Relaxed structures: K2TeSe3

In K2TeSe3, one Se atom in 12 (site 3 of 3) was replaced by P, As or Sb. All runs used one cell of 24 atoms, in which the atoms and the lattice relaxed.

K2TeSe3 (P21/c), relaxed in r2SCAN:
{"group": "P2_1/c", "cell": {"a": 10.258, "b": 6.644, "c": 13.239, "beta": 105.15}, "sites": [["K", "4e", 0.0054, 0.2475, 0.1251], ["K", "4e", 0.3387, 0.2461, 0.4548], ["Se", "4e", 0.0332, 0.7446, 0.1324], ["Se", "4e", 0.3233, 0.7466, 0.4867], ["Se", "4e", 0.3353, 0.1535, 0.7032], ["Te", "4e", 0.2856, 0.7112, 0.1654]]}

K2TeSe3 (P21/c), relaxed in PBEsol:
{"group": "P2_1/c", "cell": {"a": 10.118, "b": 6.544, "c": 13.062, "beta": 106.61}, "sites": [["K", "4e", 0.0107, 0.2484, 0.1252], ["K", "4e", 0.3381, 0.2449, 0.4575], ["Se", "4e", 0.0366, 0.7451, 0.135], ["Se", "4e", 0.3231, 0.7451, 0.4852], ["Se", "4e", 0.3481, 0.1559, 0.709], ["Te", "4e", 0.2945, 0.7158, 0.1691]]}

As substituting for Se (site 3 of 3) in K2TeSe3 (P21/c), 1 in 12, spin-polarized, relaxed in r2SCAN:
24
Lattice="-0.0825 -6.6823 -0.1345 -9.9813 -0.1287 0.0354 3.4394 -0.2169 -12.9138" pbc="T T T"
Se 0.098 -2.047 -12.643
K -0.283 -5.383 -12.442
Se -6.84 -5.471 -11.27
K -6.928 -2.14 -11.201
Te -4.421 -6.148 -10.905
As -3.637 -4.115 -9.372
Se -1.381 -4.909 -9.18
Te -0.609 -1.493 -8.504
K 1.984 -5.03 -8.17
Se 1.854 -1.732 -8.124
Se -4.789 -4.417 -7.351
K -4.734 -1.083 -7.275
Se -1.61 -1.445 -6.225
K -1.89 -4.777 -5.864
Se -8.442 -5.215 -4.775
K -8.606 -1.843 -4.774
Se -5.421 -1.149 -4.012
Te -6.119 -5.427 -3.795
Se -2.764 -4.307 -2.664
Te -2.329 -1.936 -2.035
K 0.231 -5.097 -1.686
Se 0.157 -1.767 -1.61
Se -6.587 -5.386 -1.304
K -6.426 -2.018 -0.971

As substituting for Se (site 3 of 3) in K2TeSe3 (P21/c), 1 in 12, spin-polarized, relaxed in PBEsol:
24
Lattice="-0.07 -6.5646 -0.1658 -9.8616 -0.1094 0.0462 3.4143 -0.2845 -12.6668" pbc="T T T"
Se 0.08 -2.095 -12.355
K -0.248 -5.371 -12.219
Se -6.672 -5.422 -11.107
K -6.811 -2.142 -11.037
Te -4.21 -5.935 -10.795
As -3.508 -3.939 -9.187
Se -1.301 -4.9 -9.019
Te -0.635 -1.537 -8.399
K 1.991 -4.991 -8.074
Se 1.838 -1.756 -8.035
Se -4.735 -4.295 -7.22
K -4.675 -1.023 -7.087
Se -1.596 -1.472 -6.101
K -1.852 -4.741 -5.764
Se -8.279 -5.17 -4.727
K -8.449 -1.852 -4.71
Se -5.262 -1.209 -3.836
Te -5.985 -5.356 -3.658
Se -2.848 -4.277 -2.66
Te -2.388 -1.893 -2.028
K 0.183 -5.014 -1.763
Se 0.117 -1.745 -1.655
Se -6.57 -5.333 -1.128
K -6.39 -2.037 -0.874

Sb substituting for Se (site 3 of 3) in K2TeSe3 (P21/c), 1 in 12, spin-polarized, relaxed in r2SCAN:
24
Lattice="0.0052 -6.7069 -0.1031 -10.1551 0.0137 -0.0506 3.3876 -0.2037 -12.9456" pbc="T T T"
K -0.427 -5.381 -12.549
Se -0.6 -2.051 -12.229
Se -7.157 -5.388 -11.562
K 2.573 -2.053 -11.446
Te -4.669 -5.155 -11.193
Sb -1.825 -2.411 -10.055
Se -1.361 -4.806 -9.425
K 2.077 -5.155 -8.312
Se -7.95 -1.907 -8.186
Te -0.154 -1.062 -8.133
K -4.701 -1.621 -6.908
Se -5.097 -5.008 -6.831
K -1.838 -4.996 -5.995
Se -1.734 -1.701 -5.283
Se -8.632 -5.228 -5.053
K -8.711 -1.856 -4.88
Te -6.162 -5.265 -4.565
Se -5.706 -0.944 -3.862
Se -2.947 -4.522 -2.829
Te -2.354 -2.094 -2.836
K 0.146 -5.263 -1.894
Se -0.052 -1.939 -1.776
K -6.841 -1.797 -0.866
Se -7.028 -5.161 -0.522

Sb substituting for Se (site 3 of 3) in K2TeSe3 (P21/c), 1 in 12, spin-polarized, relaxed in PBEsol (doubtful):
24
Lattice="0.0867 -6.5837 -0.1175 -9.9003 0.137 -0.0558 3.297 -0.2728 -12.7072" pbc="T T T"
K -0.257 -5.404 -12.342
Se -0.567 -2.141 -11.979
Se -6.807 -5.157 -11.283
K 2.577 -2.016 -11.155
Te -4.265 -5.192 -10.978
Sb -1.986 -2.569 -9.942
Se -1.321 -4.946 -9.269
K 2.042 -5.126 -8.134
Se 1.964 -1.921 -7.912
Te -0.415 -1.105 -7.943
K -4.585 -1.354 -6.888
Se -4.893 -4.676 -6.792
K -1.715 -4.822 -5.922
Se -1.609 -1.59 -5.381
Se -8.356 -4.988 -4.91
K -8.425 -1.66 -4.698
Te -5.866 -4.945 -4.48
Se -5.394 -0.751 -3.794
Se -2.906 -4.478 -2.864
Te -2.351 -2.029 -2.809
K 0.201 -5.123 -1.797
Se -0.083 -1.847 -1.697
K -6.61 -1.805 -0.922
Se -6.671 -5.124 -0.619
